InGaSeS (Ima2)

InGaSeS was built from InGaSe2 (I4/mcm) by replacing 50% of the Se by S in an ordered pattern.

How was it computed?
We optimised the atoms and lattice with plane-wave r2SCAN in VASP, keeping the symmetry. We then ran the hybrid HSE06 (VASP) on the result. For comparison we relaxed it with PBEsol (VASP) and the machine-learned potential PET-OMat-S.

Computing times, on virtual CPUs of a shared Intel Xeon server
Method | k-points | One run
r2SCAN (VASP) | 5×5×5 | not given
r2SCAN (GPAW) | 5×5×5 | 6.5 min on 4 CPUs
PBEsol (VASP) | 5×5×5 | not given
SCAN+rVV10 (VASP) | 5×5×5 | not given
SCAN (GPAW) | 5×5×5 | 5.6 min on 2 CPUs
HSE06 (VASP) | 3×3×3 | not given
PET-OMat-S | n/a | under 1 s on 1 CPU
One run is the wall time to compute the 8-atom cell from scratch, at fixed geometry with those k-points, plus any analysis of its bands, orbitals and charges, which differs between methods.

A machine-learned potential finds that this structure, once disturbed, distorts and gains at least 27 meV per atom. The formation energy's elemental references include the S8 molecule.

Where are the atoms?
The crystal is orthorhombic (Ima2). Its primitive cell in POSCAR format:
InGaSeS
1.0
-3.9983 4.0029 3.0997
3.9983 -4.0029 3.0997
3.9983 4.0029 -3.0997
Ga S Se In
2 2 2 2
Direct
0.25 0.7547 0.5047
0.75 0.2547 0.5047
0.1495 0.655 0.8045
0.3505 0.155 0.5055
0.8341 0.3385 0.1726
0.6659 0.8385 0.5043
0.75 0.7518 0.0018
0.25 0.2518 0.0018

Ga has 2 S at 2.30 and 2 Se at 2.44 Å.

What is known of its stability?
At 0 K, PET-OMat-S finds it unstable, with imaginary vibration at the zone centre (down to 45i cm⁻¹).

What does the calculation predict?
Method | Band gap (eV) | Formation energy (eV/atom) | Volume per atom (Å³)
r2SCAN | 0.09 | −0.615 | 24.80
HSE06 | 0.35 | n/a | n/a
PBEsol | 0.00 | −0.500 | 23.42
PET-OMat-S | n/a | −0.518 | 25.58

The hybrid ωB97X in the program VASP has no result, as it failed a test of convergence.